Relaxed structures: Co2S

Hydrostatic pressure was applied to Co2S. The atoms and the lattice relaxed at each pressure.

Co2S (Cmcm), relaxed in vdW-DF2 (VASP):
{"group": "Cmcm", "cell": {"a": 3.495, "b": 14.552, "c": 3.65}, "sites": [["Co", "4c", 0, 0.057, 0.75], ["Co", "4c", 0, 0.4332, 0.75], ["S", "4c", 0, 0.3461, 0.25]]}

Co2S (Cmcm), at 2 GPa, relaxed in r2SCAN+D3(BJ) (VASP):
{"group": "Cmcm", "cell": {"a": 3.348, "b": 13.393, "c": 3.509}, "sites": [["Co", "4c", 0, 0.0595, 0.75], ["Co", "4c", 0, 0.43, 0.75], ["S", "4c", 0, 0.3391, 0.25]]}

Co2S (Cmcm), at 2 GPa, relaxed in rev-vdW-DF2 (VASP):
{"group": "Cmcm", "cell": {"a": 3.371, "b": 13.434, "c": 3.522}, "sites": [["Co", "4c", 0, 0.06, 0.75], ["Co", "4c", 0, 0.4302, 0.75], ["S", "4c", 0, 0.3377, 0.25]]}

Co2S (Cmcm), at 2 GPa, relaxed in vdW-DF2 (VASP):
{"group": "Cmcm", "cell": {"a": 3.477, "b": 14.095, "c": 3.633}, "sites": [["Co", "4c", 0, 0.0587, 0.75], ["Co", "4c", 0, 0.4313, 0.75], ["S", "4c", 0, 0.3414, 0.25]]}

Co2S (Cmcm), at 4 GPa, relaxed in r2SCAN+D3(BJ) (VASP):
{"group": "Cmcm", "cell": {"a": 3.335, "b": 13.166, "c": 3.5}, "sites": [["Co", "4c", 0, 0.0604, 0.75], ["Co", "4c", 0, 0.4289, 0.75], ["S", "4c", 0, 0.3365, 0.25]]}

Co2S (Cmcm), at 4 GPa, relaxed in rev-vdW-DF2 (VASP):
{"group": "Cmcm", "cell": {"a": 3.357, "b": 13.191, "c": 3.512}, "sites": [["Co", "4c", 0, 0.0609, 0.75], ["Co", "4c", 0, 0.429, 0.75], ["S", "4c", 0, 0.3349, 0.25]]}

Co2S (Cmcm), at 4 GPa, relaxed in vdW-DF2 (VASP):
{"group": "Cmcm", "cell": {"a": 3.46, "b": 13.798, "c": 3.618}, "sites": [["Co", "4c", 0, 0.0598, 0.75], ["Co", "4c", 0, 0.43, 0.75], ["S", "4c", 0, 0.3382, 0.25]]}

Co2S (Cmcm), at 6 GPa, relaxed in r2SCAN+D3(BJ) (VASP):
{"group": "Cmcm", "cell": {"a": 3.322, "b": 12.987, "c": 3.492}, "sites": [["Co", "4c", 0, 0.0611, 0.75], ["Co", "4c", 0, 0.428, 0.75], ["S", "4c", 0, 0.3345, 0.25]]}

Co2S (Cmcm), at 6 GPa, relaxed in rev-vdW-DF2 (VASP):
{"group": "Cmcm", "cell": {"a": 3.344, "b": 13.0, "c": 3.504}, "sites": [["Co", "4c", 0, 0.0617, 0.75], ["Co", "4c", 0, 0.428, 0.75], ["S", "4c", 0, 0.3327, 0.25]]}

Co2S (Cmcm), at 6 GPa, relaxed in vdW-DF2 (VASP):
{"group": "Cmcm", "cell": {"a": 3.444, "b": 13.576, "c": 3.605}, "sites": [["Co", "4c", 0, 0.0607, 0.75], ["Co", "4c", 0, 0.429, 0.75], ["S", "4c", 0, 0.3359, 0.25]]}

Co2S (Cmcm), at 8 GPa, relaxed in r2SCAN+D3(BJ) (VASP):
{"group": "Cmcm", "cell": {"a": 3.311, "b": 12.838, "c": 3.484}, "sites": [["Co", "4c", 0, 0.0617, 0.75], ["Co", "4c", 0, 0.4272, 0.75], ["S", "4c", 0, 0.3328, 0.25]]}

Co2S (Cmcm), at 8 GPa, relaxed in rev-vdW-DF2 (VASP):
{"group": "Cmcm", "cell": {"a": 3.332, "b": 12.843, "c": 3.496}, "sites": [["Co", "4c", 0, 0.0622, 0.75], ["Co", "4c", 0, 0.4272, 0.75], ["S", "4c", 0, 0.3309, 0.25]]}

Co2S (Cmcm), at 8 GPa, relaxed in vdW-DF2 (VASP):
{"group": "Cmcm", "cell": {"a": 3.429, "b": 13.393, "c": 3.593}, "sites": [["Co", "4c", 0, 0.0613, 0.75], ["Co", "4c", 0, 0.4282, 0.75], ["S", "4c", 0, 0.3339, 0.25]]}
